Relaxed structures: RuCo4Si5

Films of RuCo4Si5 were cut with (110) or (101) faces. Each has the bulk's composition, and bare surfaces. Indices refer to the conventional cell of the ordered crystal (P4/mmm). On the cubic axes of the simpler crystal in which Co and Ru aren't told apart, (110) is of the type {110} and (101) is of the type {510}. The in-plane lattice was held at the bulk's, and all atoms relaxed.

The (110) surface of RuCo4Si5 (P4/mmm), 8.0 Å film, relaxed in PBEsol:
40
Lattice="13.3774 0 0 0 4.0191 0 0 0 19.0267" pbc="T T F"
Si 5.211 0 6.382
Si 8.167 0 6.382
Si 0 0 6.456
Si 2.623 0 6.477
Si 10.754 0 6.477
Ru 6.689 2.01 6.512
Co 1.304 2.01 6.671
Co 3.923 2.01 6.656
Co 9.455 2.01 6.656
Co 12.073 2.01 6.671
Ru 6.689 0 8.526
Si 0 2.01 8.512
Si 2.629 2.01 8.51
Si 5.266 2.01 8.463
Si 8.112 2.01 8.463
Si 10.748 2.01 8.51
Co 1.309 0 8.577
Co 3.932 0 8.581
Co 9.446 0 8.581
Co 12.069 0 8.577
Co 3.932 2.01 10.446
Co 9.446 2.01 10.446
Si 0 0 10.515
Si 2.629 0 10.517
Si 10.748 0 10.517
Co 1.309 2.01 10.45
Ru 6.689 2.01 10.501
Co 12.069 2.01 10.45
Si 5.266 0 10.563
Si 8.112 0 10.563
Co 1.304 0 12.355
Co 3.923 0 12.37
Co 9.455 0 12.37
Co 12.073 0 12.355
Ru 6.689 0 12.515
Si 2.623 2.01 12.55
Si 10.754 2.01 12.55
Si 0 2.01 12.57
Si 5.211 2.01 12.645
Si 8.167 2.01 12.645

The (110) surface of RuCo4Si5 (P4/mmm), 8.0 Å film, relaxed in r2SCAN:
40
Lattice="13.3321 0 0 0 4.0209 0 0 0 19.0267" pbc="T T F"
Si 0 0 6.45
Si 5.173 0 6.385
Si 8.159 0 6.385
Si 2.604 0 6.471
Si 10.728 0 6.471
Ru 6.666 2.01 6.509
Co 1.298 2.01 6.675
Co 3.902 2.01 6.664
Co 9.43 2.01 6.664
Co 12.034 2.01 6.675
Ru 6.666 0 8.525
Si 0 2.01 8.514
Si 2.615 2.01 8.513
Si 5.246 2.01 8.463
Si 8.086 2.01 8.463
Si 10.717 2.01 8.513
Co 1.304 0 8.575
Co 3.917 0 8.581
Co 9.416 0 8.581
Co 12.028 0 8.575
Co 3.917 2.01 10.446
Co 9.416 2.01 10.446
Si 0 0 10.513
Si 2.615 0 10.513
Si 10.717 0 10.513
Co 1.304 2.01 10.452
Ru 6.666 2.01 10.502
Co 12.028 2.01 10.452
Si 5.246 0 10.564
Si 8.086 0 10.564
Co 1.298 0 12.352
Co 3.902 0 12.363
Co 9.43 0 12.363
Co 12.034 0 12.352
Ru 6.666 0 12.518
Si 0 2.01 12.577
Si 2.604 2.01 12.556
Si 5.173 2.01 12.641
Si 8.159 2.01 12.641
Si 10.728 2.01 12.556

The (101) surface of RuCo4Si5 (P4/mmm), 11.1 Å film, spin-polarized, relaxed in PBEsol:
40
Lattice="13.676 0 0 0 2.8419 0 0 0 23.5747" pbc="T T F"
Si 8.182 1.421 6.435
Si 10.51 1.421 6.947
Co 0.9 0 6.955
Si 12.858 1.421 7.205
Co 3.598 0 7.361
Ru 6.586 0 7.594
Si 2.086 1.421 8.243
Co 9.274 0 8.357
Si 4.833 1.421 8.567
Co 11.84 0 8.905
Si 7.619 1.421 9.206
Co 0.694 0 9.545
Si 10.244 1.421 9.849
Co 3.234 0 9.984
Ru 5.926 0 10.382
Si 12.788 1.421 10.422
Co 8.638 0 10.951
Si 1.694 1.421 11.012
Co 11.212 0 11.495
Si 4.254 1.421 11.522
Co 0.104 0 12.08
Si 7.063 1.421 12.052
Co 2.679 0 12.624
Si 9.623 1.421 12.562
Ru 5.391 0 13.193
Si 12.204 1.421 13.153
Co 8.083 0 13.59
Si 1.073 1.421 13.726
Co 10.622 0 14.03
Si 3.698 1.421 14.369
Co 13.153 0 14.67
Si 6.484 1.421 15.008
Co 2.043 0 15.217
Si 9.231 1.421 15.332
Ru 4.731 0 15.981
Co 7.719 0 16.213
Si 12.135 1.421 16.37
Co 10.417 0 16.62
Si 0.807 1.421 16.628
Si 3.135 1.421 17.14

The (101) surface of RuCo4Si5 (P4/mmm), 11.1 Å film, spin-polarized, relaxed in r2SCAN (doubtful):
40
Lattice="13.6319 0 0 0 2.8432 0 0 0 23.5747" pbc="T T F"
Si 8.155 1.422 6.466
Co 0.914 0 6.866
Si 10.508 1.422 6.931
Si 12.836 1.422 7.07
Co 3.587 0 7.286
Ru 6.526 0 7.578
Si 2.071 1.422 8.202
Co 9.206 0 8.285
Si 4.768 1.422 8.568
Co 11.778 0 8.794
Si 7.559 1.422 9.201
Co 0.705 0 9.523
Si 10.201 1.422 9.827
Co 3.228 0 9.942
Ru 5.888 0 10.379
Si 12.745 1.422 10.388
Co 8.592 0 10.906
Si 1.685 1.422 11.022
Co 11.181 0 11.459
Si 4.228 1.422 11.525
Si 7.052 1.422 12.05
Co 0.099 0 12.116
Si 9.595 1.422 12.553
Co 2.689 0 12.669
Ru 5.392 0 13.195
Si 12.167 1.422 13.187
Co 8.053 0 13.633
Si 1.079 1.422 13.748
Co 10.575 0 14.051
Si 3.721 1.422 14.373
Co 13.135 0 14.78
Si 6.513 1.422 15.006
Co 2.075 0 15.29
Si 9.21 1.422 15.373
Ru 4.755 0 15.997
Co 7.694 0 16.288
Si 12.077 1.422 16.505
Si 0.772 1.422 16.644
Co 10.366 0 16.709
Si 3.125 1.422 17.108
